Relaxed structures: RbMgAuTe2

In RbMgAuTe2, every Au atom was replaced by Ag or In. Each began in the structure of RbMgAuTe2, and the atoms and the lattice relaxed within its symmetry.

RbMgAuTe2 (Cmme), relaxed in PBEsol (GPAW):
{"group": "Cmme", "cell": {"a": 6.707, "b": 15.129, "c": 6.475}, "sites": [["Au", "4d", 0, 0, 0.5], ["Mg", "4a", 0.25, 0, 0], ["Rb", "4g", 0, 0.25, 0.7214], ["Te", "8m", 0, 0.1193, 0.2147]]}

RbMgAuTe2 (Cmme), relaxed in AM05 (VASP):
{"group": "Cmme", "cell": {"a": 6.854, "b": 15.269, "c": 6.549}, "sites": [["Au", "4d", 0, 0, 0.5], ["Mg", "4a", 0.25, 0, 0], ["Rb", "4g", 0, 0.25, 0.7224], ["Te", "8m", 0, 0.116, 0.2142]]}

RbMgAuTe2 (Cmme), relaxed in vdW-DF3-opt2 (Quantum ESPRESSO):
{"group": "Cmme", "cell": {"a": 6.709, "b": 15.133, "c": 6.573}, "sites": [["Au", "4d", 0, 0, 0.5], ["Mg", "4a", 0.25, 0, 0], ["Rb", "4g", 0, 0.25, 0.7182], ["Te", "8m", 0, 0.1198, 0.2123]]}

RbMgAuTe2 (Cmme), relaxed in LDA (SIESTA):
{"group": "Cmme", "cell": {"a": 6.478, "b": 15.033, "c": 6.348}, "sites": [["Au", "4d", 0, 0, 0.5], ["Mg", "4a", 0.25, 0, 0], ["Rb", "4g", 0, 0.25, 0.7222], ["Te", "8m", 0, 0.1238, 0.2145]]}

RbMgAgTe2 (Cmme), unstable to distortion according to a learned potential, relaxed in PBEsol (GPAW):
{"group": "Cmme", "cell": {"a": 6.567, "b": 15.231, "c": 6.614}, "sites": [["Ag", "4d", 0, 0, 0.5], ["Mg", "4a", 0.25, 0, 0], ["Rb", "4g", 0, 0.25, 0.2691], ["Te", "8m", 0, 0.1182, 0.7848]]}

RbMgAgTe2 (Cmme), unstable to distortion according to a learned potential, relaxed in LDA (SIESTA):
{"group": "Cmme", "cell": {"a": 6.407, "b": 15.087, "c": 6.504}, "sites": [["Ag", "4d", 0, 0, 0.5], ["Mg", "4a", 0.25, 0, 0], ["Rb", "4g", 0, 0.25, 0.2712], ["Te", "8m", 0, 0.1221, 0.7851]]}

RbMgInTe2 (Cmme), unstable to distortion according to a learned potential, relaxed in PBEsol (GPAW):
{"group": "Cmme", "cell": {"a": 6.065, "b": 15.664, "c": 8.29}, "sites": [["In", "4d", 0, 0, 0.5], ["Mg", "4a", 0.25, 0, 0], ["Rb", "4g", 0, 0.25, 0.1825], ["Te", "8m", 0, 0.1118, 0.8108]]}

RbMgInTe2 (Cmme), unstable to distortion according to a learned potential, relaxed in AM05 (VASP):
{"group": "Cmme", "cell": {"a": 6.133, "b": 15.948, "c": 8.413}, "sites": [["In", "4d", 0, 0, 0.5], ["Mg", "4a", 0.25, 0, 0], ["Rb", "4g", 0, 0.25, 0.1767], ["Te", "8m", 0, 0.1088, 0.8115]]}

RbMgInTe2 (Cmme), unstable to distortion according to a learned potential, relaxed in vdW-DF3-opt2 (Quantum ESPRESSO):
{"group": "Cmme", "cell": {"a": 6.162, "b": 15.655, "c": 8.302}, "sites": [["In", "4d", 0, 0, 0.5], ["Mg", "4a", 0.25, 0, 0], ["Rb", "4g", 0, 0.25, 0.19], ["Te", "8m", 0, 0.1135, 0.8141]]}

RbMgInTe2 (Cmme), unstable to distortion according to a learned potential, relaxed in LDA (SIESTA):
{"group": "Cmme", "cell": {"a": 6.021, "b": 15.372, "c": 8.184}, "sites": [["In", "4d", 0, 0, 0.5], ["Mg", "4a", 0.25, 0, 0], ["Rb", "4g", 0, 0.25, 0.1836], ["Te", "8m", 0, 0.1154, 0.8105]]}

RbMgInTe2 (Cmme), held on the lattice of RbMgAuTe2, relaxed in r2SCAN (VASP):
{"group": "Cmme", "cell": {"a": 6.821, "b": 15.282, "c": 6.64}, "sites": [["In", "4d", 0, 0, 0.5], ["Mg", "4a", 0.25, 0, 0], ["Rb", "4g", 0, 0.25, 0.6921], ["Te", "8m", 0, 0.1284, 0.1603]]}

RbMgInTe2 (Cmme), held on the lattice of RbMgAuTe2, relaxed in PBEsol (GPAW):
{"group": "Cmme", "cell": {"a": 6.708, "b": 15.128, "c": 6.475}, "sites": [["In", "4d", 0, 0, 0.5], ["Mg", "4a", 0.25, 0, 0], ["Rb", "4g", 0, 0.25, 0.6855], ["Te", "8m", 0, 0.1333, 0.1636]]}

RbMgInTe2 (Cmme), held on the lattice of RbMgAuTe2, relaxed in LDA (SIESTA):
{"group": "Cmme", "cell": {"a": 6.477, "b": 15.027, "c": 6.35}, "sites": [["In", "4d", 0, 0, 0.5], ["Mg", "4a", 0.25, 0, 0], ["Rb", "4g", 0, 0.25, 0.6859], ["Te", "8m", 0, 0.1369, 0.1692]]}
